Ta2Mo4Co7 (R3m)

This crystal was modelled from Nb2Mo4Co7 (R3m; itself made from Mo6Co7 by substitution) by replacing Nb by Ta.

The DFT code relaxed the cell in PBEsol, with the DFT code's soft PAW datasets, plane waves to 420 eV, Gaussian smearing of 0.1 eV. A copy was also relaxed with the machine-learned potential MACE-MPA-0 and r2SCAN.

Computing times, on virtual CPUs of a shared Intel Xeon (Granite Rapids) server
Method | k-points | Work | Runs | Total CPU time
PBEsol | 8×8×8 | 3 cells of 13 atoms, relaxed | 23 | 3.5 h
r2SCAN | 8×8×8 | 3 cells of 13 atoms, relaxed | 14 | 5 h
MACE-MPA-0 | n/a | 3 cells of 13 atoms, relaxed, some with phonons and elastic constants | 209 | 4.8 min
This crystal was computed as one of a series. A total includes any relaxation, mostly from another method's geometry, and further runs for band edges, spin states, other properties or references, whose cells and meshes can differ.

The density of states is a broadened average over interpolated bands, and can be 20% or more from the value at the Fermi level itself. Bulk Ta2Mo4Co7 was computed with parallel spins. At its relaxed geometry under PBEsol, one antiparallel start ends within 15 meV per magnetic atom, so the true order is left open.

data_Ta2Mo4Co7
_symmetry_space_group_name_H-M 'R3m'
_symmetry_Int_Tables_number 160
_cell_length_a 4.728
_cell_length_b 4.728
_cell_length_c 25.31
_cell_angle_alpha 90
_cell_angle_beta 90
_cell_angle_gamma 120
loop_
_atom_site_label
_atom_site_fract_x
_atom_site_fract_y
_atom_site_fract_z
Co1 0.3316 0.1658 0.2571
Co2 0.3323 0.1662 0.0765
Co3 0 0 0.0002
Ta1 0 0 0.8342
Ta2 0 0 0.6525
Mo1 0 0 0.4513
Mo2 0 0 0.5481
Mo3 0 0 0.165
Mo4 0 0 0.3479

Property | PBEsol | MACE-MPA-0 | r2SCAN
Formation energy (eV/atom) | −0.158 | −0.127 | n/a
Spin moment per atom (μB) | 0.04 | n/a | 0.89
Volume per atom (Å³) | 12.56 | 12.96 | n/a
Bulk modulus (GPa) | n/a | 220 | n/a
Density of states within 0.4 eV of E_F (states/eV per atom) | 1.20 | n/a | 1.00

It has no band gap in PBEsol, and the states at the Fermi level are mainly Co d and Mo d.

At 0 K, MACE-MPA-0 finds no imaginary vibration in a supercell of 52 atoms.